Relaxed structures: MgWO4

The amount of Sr in MgWO4 was varied, by putting it in place of one Mg atom in cells of 48 and 24 atoms. In each cell the atoms and the lattice relaxed.

Sr substituting for Mg in MgWO4 (P2/c), 25% Sr, relaxed in HSE06:
24
Lattice="-4.7075 0 -4.9835 4.9769 0 -5.0811 -4.8422 -5.8039 0.0488" pbc="T T T"
Mg 0.189 -1.111 -8.931
W -2.185 -3.876 -8.782
O -1.154 -2.182 -7.765
O -3.224 -3.319 -7.358
O 1.417 -0.854 -7.249
O -3.442 -0.726 -6.879
Sr -4.674 -4.723 -6.242
W -2.216 -1.867 -6.237
O -1.349 -3.582 -5.382
O -1.08 -0.854 -5.332
O -6.123 -3.319 -5.126
O 1.491 -2.182 -4.816
O -3.358 -2.4 -4.735
O -8.334 -4.969 -4.472
O -3.543 -5.155 -4.213
W -2.32 -3.96 -3.75
Mg 0.147 -1.111 -3.65
O -1.098 -5.155 -3.287
O -5.991 -4.969 -2.93
O -1.283 -2.4 -2.764
O -3.291 -3.582 -2.117
W -2.424 -1.867 -1.262
Mg -4.809 -4.758 -1.209
O -1.198 -0.726 -0.621

Sr substituting for Mg in MgWO4 (P2/c), 25% Sr, relaxed in PBEsol:
24
Lattice="-4.7002 0 -4.987 4.9741 0 -5.0894 -4.8371 -5.7769 0.0512" pbc="T T T"
Mg 0.205 -1.083 -8.953
W -2.179 -3.863 -8.791
O -1.143 -2.176 -7.784
O -3.226 -3.303 -7.362
O 1.407 -0.837 -7.264
Sr -4.666 -4.701 -6.247
W -2.205 -1.857 -6.249
O 3.786 -0.703 -5.713
O -1.338 -3.568 -5.394
O -1.064 -0.837 -5.332
O -6.106 -3.303 -5.131
O 1.486 -2.176 -4.812
O -3.356 -2.392 -4.74
O -8.334 -4.971 -4.473
O -3.55 -5.147 -4.213
W -2.316 -3.937 -3.753
Mg 0.137 -1.083 -3.642
O -1.082 -5.147 -3.293
O -5.972 -4.971 -2.931
O -1.276 -2.392 -2.766
O -3.293 -3.568 -2.112
O 1.256 -0.703 -1.895
W -2.427 -1.857 -1.257
Mg -4.803 -4.745 -1.208

Sr substituting for Mg in MgWO4 (P2/c), 25% Sr, relaxed in r2SCAN:
24
Lattice="-4.7012 0 -4.9982 4.9717 0 -5.0975 -4.8365 -5.784 0.0497" pbc="T T T"
Mg 0.203 -1.086 -8.967
W -2.182 -3.88 -8.809
O -1.137 -2.173 -7.787
O -3.221 -3.307 -7.389
O 1.414 -0.836 -7.282
Sr -4.667 -4.697 -6.26
W -2.205 -1.854 -6.262
O 3.779 -0.71 -5.715
O -1.339 -3.575 -5.401
O -1.076 -0.836 -5.338
O -6.114 -3.307 -5.131
O -3.36 -2.393 -4.755
O 1.475 -2.173 -4.833
O -8.332 -4.979 -4.487
O -3.544 -5.153 -4.225
W -2.317 -3.948 -3.761
Mg 0.136 -1.086 -3.653
O -1.089 -5.153 -3.297
O -5.975 -4.979 -2.936
O -1.273 -2.393 -2.767
O -3.295 -3.575 -2.121
O 1.26 -0.71 -1.906
W -2.429 -1.854 -1.26
Mg -4.803 -4.755 -1.212
